Relaxed structures: CoNi4Cu3

In CoNi4Cu3, every Cu atom was replaced by Mn, Fe, Ru or Ag. Each began in the structure of CoNi4Cu3, and the atoms and the lattice relaxed within its symmetry.

CoNi4Ag3 (Cmm2), held on the lattice of CoNi4Cu3, spin-polarized, relaxed in PBEsol (VASP):
{"group": "Cmm2", "cell": {"a": 4.937, "b": 7.031, "c": 4.938}, "sites": [["Ag", "2b", 0, 0.5, 0.7668], ["Ag", "4c", 0.25, 0.25, 0.4941], ["Co", "2a", 0, 0, 0.2208], ["Ni", "2a", 0, 0, 0.7649], ["Ni", "2b", 0, 0.5, 0.2413], ["Ni", "4c", 0.25, 0.25, 0.009]]}
